Relaxed structures: GaAl3B2As6

One point defect at a time was put into GaAl3B2As6: B vacancy (site 2 of 2); As vacancy (site 2 of 6); Ga interstitial. The perfect cell has 36 atoms. Its lattice was held, and the atoms relaxed.

A neutral B vacancy (site 2 of 2) in GaAl3B2As6 (Cm), 36-atom cell, relaxed in PBE (GPAW):
35
Lattice="-6.4098 5.7396 0.0272 6.4098 5.7396 -0.0272 4.7037 0 -9.9069" pbc="T T T"
Ga 11.059 5.74 -9.857
As 2.231 3.853 -9.489
As 2.231 7.626 -9.489
As 8.61 5.74 -9.417
B 8.159 3.825 -8.375
B 8.159 7.654 -8.375
B 1.789 5.74 -8.345
As 6.112 3.821 -7.959
As 6.112 7.658 -7.959
As -0.251 5.74 -7.87
Al 5.279 1.911 -6.707
Al 5.306 5.74 -6.72
Al 5.279 9.568 -6.707
As 2.826 1.891 -6.493
As 2.862 5.74 -6.457
As 2.826 9.588 -6.493
Al 2.343 3.782 -4.957
Al 8.703 5.74 -4.97
Al 2.343 7.697 -4.957
As -0.068 3.862 -4.508
As 6.276 5.74 -4.518
As -0.068 7.617 -4.508
Al 5.733 3.792 -3.198
Al 5.733 7.687 -3.198
Al -0.554 5.74 -3.041
As 3.339 3.59 -2.631
As -3.015 5.74 -2.556
As 3.339 7.889 -2.631
B -3.525 3.908 -1.497
B -3.525 7.571 -1.497
As 1.282 5.74 -1.352
As 0.792 1.886 -1.239
As 0.792 9.593 -1.239
Ga 0.034 3.937 -0.103
Ga 0.034 7.542 -0.103

A neutral As vacancy (site 2 of 6) in GaAl3B2As6 (Cm), 36-atom cell, spin-polarized, relaxed in PBE (GPAW):
35
Lattice="-6.4098 5.7396 0.0272 6.4098 5.7396 -0.0272 4.7037 0 -9.9069" pbc="T T T"
Ga 4.769 3.826 -9.827
As 2.222 3.826 -9.489
As 8.637 5.722 -9.512
As 2.227 7.67 -9.484
B 1.757 5.76 -8.369
B 8.167 7.632 -8.396
B 1.856 9.566 -8.318
As -0.286 5.709 -7.887
As 6.124 7.684 -7.914
As 6.217 3.826 -7.821
Al 5.313 5.76 -6.676
Al -1.097 7.633 -6.649
As 2.826 1.912 -6.505
As 2.826 5.741 -6.505
Al -0.762 3.826 -6.358
As 3.014 9.566 -6.396
Al 1.975 3.826 -5.111
Al 8.721 5.745 -4.985
Al 2.311 7.647 -4.958
As 6.298 5.946 -4.48
As -0.112 7.446 -4.453
Al -0.614 2.387 -3.264
Al 5.731 3.826 -3.304
Al -0.614 5.266 -3.264
As 3.296 3.826 -2.687
As -2.997 5.706 -2.58
As 3.413 7.686 -2.607
B -3.528 3.826 -1.502
B 2.908 5.699 -1.517
B -3.502 7.693 -1.49
As 0.823 1.942 -1.284
As 0.823 5.711 -1.284
As 0.779 9.566 -1.317
Ga 6.403 5.722 -0.055
Ga -0.006 7.67 -0.028

A neutral Ga interstitial in GaAl3B2As6 (Cm), 36-atom cell, relaxed in PBE (GPAW):
37
Lattice="-6.4098 5.7396 0.0272 6.4098 5.7396 -0.0272 4.7037 0 -9.9069" pbc="T T T"
Ga 4.637 0.067 -9.869
Ga 4.726 3.892 -9.898
Ga 4.65 7.7 -9.804
As 8.589 5.84 -9.455
As 2.182 7.666 -9.466
As 2.219 3.878 -9.425
B 8.136 3.848 -8.366
B 1.75 5.784 -8.379
B 8.173 7.675 -8.343
As 6.112 3.836 -7.895
As -0.295 5.756 -7.899
As 6.13 7.693 -7.858
Al 5.29 1.91 -6.689
Al -1.143 3.879 -6.651
Al 5.298 5.749 -6.707
As 2.861 5.731 -6.58
As 2.81 1.866 -6.49
As 2.815 9.574 -6.448
Al 2.273 3.814 -5.13
Al 8.659 5.739 -4.909
Al 2.515 7.56 -4.928
As 0.128 7.557 -4.605
As -0.089 3.86 -4.483
As 6.174 5.731 -4.455
As 3.613 2.688 -3.16
Al -0.65 5.796 -3.155
Al -0.502 9.385 -3.214
Al -0.65 1.978 -3.108
Ga 3.241 5.104 -3.042
As -3.064 5.611 -2.466
As 3.387 7.948 -2.441
B -3.556 3.911 -1.353
B -3.527 7.447 -1.432
B 2.868 6.216 -1.349
As 0.824 1.937 -1.218
As 0.802 5.858 -1.216
As 0.756 9.605 -1.171
